Magnetic moments of BaCa2MnAs3 (Pnma)

The starting structure is that of Ca3GaAs3 (Pnma), with Ga replaced by Mn, and the Ca on one of its sites replaced by Ba.

Method
VASP relaxed the atoms and the lattice in PBE, with PBE PAW potentials (Ca_pv, Mn_pv, As, Ba_sv_GW), a 520 eV cutoff, Gaussian smearing of 0.1 eV and 2×6×2 k-points along the computed cell's own vectors. The spins are collinear and spin–orbit coupling is left out, so no moment has an orbital part. An atom's moment is the part within a sphere round it, so the atoms' moments needn't add up to the cell's. In a test, such moments on V to Ni lay typically 0.2 to 0.4 μB from measured ordered moments. In a test, a search of spin orders like the one below ended with antiparallel spins for three in four known antiferromagnets, and with parallel ones for seven in eight ferromagnets.

Computing times, on virtual CPUs of a shared server
Method | k-points | Work | Runs | Total CPU time
PBE (VASP) | 2×6×2 | 1 cell of 28 atoms, relaxed | 4 | 7.7 h
A total includes any relaxation, mostly from another method's geometry, and further runs for band edges, spin states, other properties or references, whose cells and meshes can differ.

The PBE formation energy is against the pure elements, each relaxed by the same method, and has no fitted corrections. In a test on known compounds, such values lay typically 0.05 eV per atom from measured enthalpies, and over 0.18 in one case of ten. It doesn't show whether the crystal is stable against other compounds.

Results
Net spin moment of the 28-atom cell: PBE gives 16.00 μB
Formation energy: PBE gives −0.894 eV/atom
Volume: PBE gives 27.91 Å³ per atom

In PBE the state given has parallel spins, and no gap or one of under 0.1 eV. Its spins started with sizes of 4 μB on Mn. The crystal was first relaxed from a start with parallel spins, and two other patterns of signs were then tried at that geometry. The first state is the one given. The nearest other had antiparallel spins that cancel, and lay 10 meV per atom of Mn above it. An order that wasn't tried may lie lower. The relaxation kept the symmetry of the atoms and their starting spins. Any distortions of under 0.02 Å were then averaged out.

Structure
The crystal is orthorhombic (Pnma). Its 28-atom cell in fractional coordinates:
a, b, c = 13.278, 4.29, 13.721 Å; α, β, γ = 90°, 90°, 90°
Ca 0.71 0.75 0.7103
Ca 0.29 0.25 0.2897
Ca 0.21 0.75 0.7897
Ca 0.79 0.25 0.2103
Ca 0.622 0.75 0.9978
Ca 0.378 0.25 0.0022
Ca 0.122 0.75 0.5022
Ca 0.878 0.25 0.4978
Mn 0.4599 0.75 0.1982
Mn 0.5401 0.25 0.8018
Mn 0.9599 0.75 0.3018
Mn 0.0401 0.25 0.6982
As 0.4113 0.75 0.3711
As 0.5887 0.25 0.6289
As 0.9113 0.75 0.1289
As 0.0887 0.25 0.8711
As 0.2883 0.75 0.1274
As 0.7117 0.25 0.8726
As 0.7883 0.75 0.3726
As 0.2117 0.25 0.6274
As 0.9476 0.75 0.6494
As 0.0524 0.25 0.3506
As 0.4476 0.75 0.8506
As 0.5524 0.25 0.1494
Ba 0.4068 0.75 0.605
Ba 0.5932 0.25 0.395
Ba 0.9068 0.75 0.895
Ba 0.0932 0.25 0.105

Spin moments in μB, in the same order of atoms:
PBE: 0.05 0.05 0.05 0.05 0.05 0.05 0.05 0.05 3.59 3.59 3.59 3.59 −0.06 −0.06 −0.06 −0.06 −0.04 −0.04 −0.04 −0.04 −0.05 −0.05 −0.05 −0.05 0.01 0.01 0.01 0.01